Relaxed structures: LaPdZn

A uniaxial stress strained LaPdZn along [001]. Positive strain is tensile. The atoms and the rest of the lattice relaxed, so that the only stress is the imposed one.

LaPdZn (Pnma), relaxed in r2SCAN:
{"group": "Pnma", "cell": {"a": 7.192, "b": 4.427, "c": 8.115}, "sites": [["La", "4c", 0.036, 0.25, 0.8052], ["Pd", "4c", 0.2292, 0.75, 0.6059], ["Zn", "4c", 0.1509, 0.25, 0.4304]]}

LaPdZn (Pnma), relaxed in PBEsol:
{"group": "Pnma", "cell": {"a": 7.059, "b": 4.391, "c": 8.027}, "sites": [["La", "4c", 0.0329, 0.25, 0.8062], ["Pd", "4c", 0.2296, 0.75, 0.6073], ["Zn", "4c", 0.1514, 0.25, 0.4305]]}

LaPdZn (Pnma), relaxed in HSE12s:
{"group": "Pnma", "cell": {"a": 7.307, "b": 4.34, "c": 8.351}, "sites": [["La", "4c", 0.0473, 0.25, 0.8078], ["Pd", "4c", 0.2398, 0.75, 0.6113], ["Zn", "4c", 0.1379, 0.25, 0.4342]]}

LaPdZn (Pnma), relaxed in HSE06:
{"group": "Pnma", "cell": {"a": 7.309, "b": 4.309, "c": 8.348}, "sites": [["La", "4c", 0.049, 0.25, 0.8076], ["Pd", "4c", 0.2416, 0.75, 0.6124], ["Zn", "4c", 0.1361, 0.25, 0.4342]]}

LaPdZn (Pnma), -2% uniaxial strain along [001], relaxed in r2SCAN:
{"group": "Pnma", "cell": {"a": 7.192, "b": 4.506, "c": 7.952}, "sites": [["La", "4c", 0.0311, 0.25, 0.8038], ["Pd", "4c", 0.223, 0.75, 0.6014], ["Zn", "4c", 0.158, 0.25, 0.4267]]}

LaPdZn (Pnma), -2% uniaxial strain along [001], relaxed in PBEsol:
{"group": "Pnma", "cell": {"a": 7.059, "b": 4.467, "c": 7.866}, "sites": [["La", "4c", 0.0284, 0.25, 0.8051], ["Pd", "4c", 0.2239, 0.75, 0.6027], ["Zn", "4c", 0.1578, 0.25, 0.4271]]}

LaPdZn (Pnma), -2% uniaxial strain along [001], relaxed in HSE12s:
{"group": "Pnma", "cell": {"a": 7.257, "b": 4.436, "c": 8.192}, "sites": [["La", "4c", 0.0418, 0.25, 0.8074], ["Pd", "4c", 0.2342, 0.75, 0.6079], ["Zn", "4c", 0.1446, 0.25, 0.4316]]}

LaPdZn (Pnma), -2% uniaxial strain along [001], relaxed in HSE06:
{"group": "Pnma", "cell": {"a": 7.245, "b": 4.414, "c": 8.182}, "sites": [["La", "4c", 0.0427, 0.25, 0.8072], ["Pd", "4c", 0.2355, 0.75, 0.6087], ["Zn", "4c", 0.1437, 0.25, 0.4318]]}

LaPdZn (Pnma), -1% uniaxial strain along [001], relaxed in r2SCAN:
{"group": "Pnma", "cell": {"a": 7.194, "b": 4.465, "c": 8.033}, "sites": [["La", "4c", 0.0336, 0.25, 0.8045], ["Pd", "4c", 0.2262, 0.75, 0.6038], ["Zn", "4c", 0.1544, 0.25, 0.4286]]}

LaPdZn (Pnma), -1% uniaxial strain along [001], relaxed in PBEsol:
{"group": "Pnma", "cell": {"a": 7.059, "b": 4.428, "c": 7.946}, "sites": [["La", "4c", 0.0306, 0.25, 0.8057], ["Pd", "4c", 0.2269, 0.75, 0.6051], ["Zn", "4c", 0.1545, 0.25, 0.4288]]}

LaPdZn (Pnma), -1% uniaxial strain along [001], relaxed in HSE12s:
{"group": "Pnma", "cell": {"a": 7.295, "b": 4.377, "c": 8.275}, "sites": [["La", "4c", 0.0453, 0.25, 0.8077], ["Pd", "4c", 0.2376, 0.75, 0.61], ["Zn", "4c", 0.1405, 0.25, 0.433]]}

LaPdZn (Pnma), -1% uniaxial strain along [001], relaxed in HSE06:
{"group": "Pnma", "cell": {"a": 7.285, "b": 4.355, "c": 8.265}, "sites": [["La", "4c", 0.0463, 0.25, 0.8074], ["Pd", "4c", 0.239, 0.75, 0.6108], ["Zn", "4c", 0.1394, 0.25, 0.4331]]}

LaPdZn (Pnma), +1% uniaxial strain along [001], relaxed in r2SCAN:
{"group": "Pnma", "cell": {"a": 7.195, "b": 4.39, "c": 8.195}, "sites": [["La", "4c", 0.0383, 0.25, 0.8057], ["Pd", "4c", 0.2318, 0.75, 0.6077], ["Zn", "4c", 0.1477, 0.25, 0.4321]]}

LaPdZn (Pnma), +1% uniaxial strain along [001], relaxed in PBEsol:
{"group": "Pnma", "cell": {"a": 7.061, "b": 4.355, "c": 8.107}, "sites": [["La", "4c", 0.0352, 0.25, 0.8068], ["Pd", "4c", 0.2322, 0.75, 0.6092], ["Zn", "4c", 0.1483, 0.25, 0.432]]}

LaPdZn (Pnma), +1% uniaxial strain along [001], relaxed in HSE12s:
{"group": "Pnma", "cell": {"a": 7.329, "b": 4.292, "c": 8.442}, "sites": [["La", "4c", 0.0498, 0.25, 0.8079], ["Pd", "4c", 0.2423, 0.75, 0.6126], ["Zn", "4c", 0.135, 0.25, 0.4354]]}

LaPdZn (Pnma), +1% uniaxial strain along [001], relaxed in HSE06:
{"group": "Pnma", "cell": {"a": 7.318, "b": 4.272, "c": 8.432}, "sites": [["La", "4c", 0.051, 0.25, 0.8077], ["Pd", "4c", 0.2437, 0.75, 0.6135], ["Zn", "4c", 0.1337, 0.25, 0.4353]]}

LaPdZn (Pnma), +2% uniaxial strain along [001], relaxed in r2SCAN:
{"group": "Pnma", "cell": {"a": 7.211, "b": 4.346, "c": 8.277}, "sites": [["La", "4c", 0.0409, 0.25, 0.8061], ["Pd", "4c", 0.2345, 0.75, 0.6095], ["Zn", "4c", 0.1442, 0.25, 0.4336]]}

LaPdZn (Pnma), +2% uniaxial strain along [001], relaxed in PBEsol:
{"group": "Pnma", "cell": {"a": 7.072, "b": 4.316, "c": 8.187}, "sites": [["La", "4c", 0.0377, 0.25, 0.8072], ["Pd", "4c", 0.2349, 0.75, 0.611], ["Zn", "4c", 0.1452, 0.25, 0.4335]]}

LaPdZn (Pnma), +2% uniaxial strain along [001], relaxed in HSE12s:
{"group": "Pnma", "cell": {"a": 7.338, "b": 4.257, "c": 8.526}, "sites": [["La", "4c", 0.0514, 0.25, 0.808], ["Pd", "4c", 0.244, 0.75, 0.6135], ["Zn", "4c", 0.1329, 0.25, 0.4365]]}

LaPdZn (Pnma), +2% uniaxial strain along [001], relaxed in HSE06:
{"group": "Pnma", "cell": {"a": 7.329, "b": 4.237, "c": 8.516}, "sites": [["La", "4c", 0.0528, 0.25, 0.8078], ["Pd", "4c", 0.2455, 0.75, 0.6145], ["Zn", "4c", 0.1314, 0.25, 0.4363]]}

LaPdZn (Pnma), +2% uniaxial strain along [001], other dimensions held, relaxed in r2SCAN:
{"group": "Pnma", "cell": {"a": 7.192, "b": 4.428, "c": 8.277}, "sites": [["La", "4c", 0.0385, 0.25, 0.8056], ["Pd", "4c", 0.2316, 0.75, 0.6073], ["Zn", "4c", 0.1482, 0.25, 0.4326]]}

LaPdZn (Pnma), +2% uniaxial strain along [001], other dimensions held, relaxed in PBEsol:
{"group": "Pnma", "cell": {"a": 7.059, "b": 4.391, "c": 8.187}, "sites": [["La", "4c", 0.0353, 0.25, 0.8065], ["Pd", "4c", 0.2323, 0.75, 0.6088], ["Zn", "4c", 0.149, 0.25, 0.4325]]}

LaPdZn (Pnma), +2% uniaxial strain along [001], other dimensions held, relaxed in HSE12s:
{"group": "Pnma", "cell": {"a": 7.317, "b": 4.33, "c": 8.526}, "sites": [["La", "4c", 0.0491, 0.25, 0.8077], ["Pd", "4c", 0.2417, 0.75, 0.6122], ["Zn", "4c", 0.1361, 0.25, 0.436]]}

LaPdZn (Pnma), +2% uniaxial strain along [001], other dimensions held, relaxed in HSE06:
{"group": "Pnma", "cell": {"a": 7.309, "b": 4.308, "c": 8.516}, "sites": [["La", "4c", 0.0503, 0.25, 0.8074], ["Pd", "4c", 0.2431, 0.75, 0.6132], ["Zn", "4c", 0.1348, 0.25, 0.4359]]}
